PbMgSnHgTe4 (P2/m)

This crystal was modelled from PbSn2HgTe4 (P2/m) by replacing 50% of the Sn by Mg in an ordered pattern.

Method
r2SCAN: meta-GGA DFT, gave the structure
HSE06: hybrid DFT, relaxed for itself
PBEsol: plane-wave DFT, relaxed for itself
PET-OMat-S: machine-learned potential, relaxed for itself

Computing times, on virtual CPUs of a shared AMD EPYC server
Method | k-points | One run
r2SCAN | 5×8×5 | 2 min on 1 CPU
PBEsol | 5×8×5 | 70 s on 1 CPU
r2SCAN+SOC | 5×8×5 | 66 s on 4 CPUs
HSE06 | 5×8×5 | 52 s on 8 CPUs
PET-OMat-S | n/a | under 1 s on 1 CPU
One run is the wall time to compute the 8-atom cell from scratch, at fixed geometry with those k-points, plus any analysis of its bands, orbitals and charges, which differs between methods.

A machine-learned potential finds that this structure, once disturbed, distorts and gains at least 17 meV per atom. HSE06 tends to make a metal's bands too wide and its moments too large, so a GGA is often nearer to measurement. The density of states is a broadened average over interpolated bands, and can be 20% or more from the value at the Fermi level itself.

Properties
Formation energy (eV/atom): r2SCAN gives −0.406, HSE06 gives −0.395, PBEsol gives −0.343, PET-OMat-S gives −0.345
Volume per atom (Å³): r2SCAN gives 30.59, HSE06 gives 30.29, PBEsol gives 29.46, PET-OMat-S gives 31.41
Bulk modulus (GPa): PBEsol gives 48
Density of states within 0.4 eV of E_F (states/eV per atom): r2SCAN gives 0.29, HSE06 gives 0.24, PBEsol gives 0.31
Shear modulus (GPa): PBEsol gives 18
Debye temperature from elasticity (K): PBEsol gives 167

It has no band gap in r2SCAN. It has none in HSE06 either.

Stability
At 0 K, r2SCAN finds no imaginary vibration at the zone centre, though PET-OMat-S finds it unstable, with imaginary vibration at the zone centre (down to 39i cm⁻¹).

Structure
The crystal is monoclinic, P2/m (No. 10), with a = 7.649 Å, b = 4.418 Å, c = 7.680 Å, β = 109.5°. Its sites are Mg 1f (0, 1/2, 1/2); Sn 1g (1/2, 0, 1/2); Te 2m (0.245, 0, 0.738), 2n (0.246, 1/2, 0.267); Hg 1e (1/2, 1/2, 0); Pb 1a (0, 0, 0).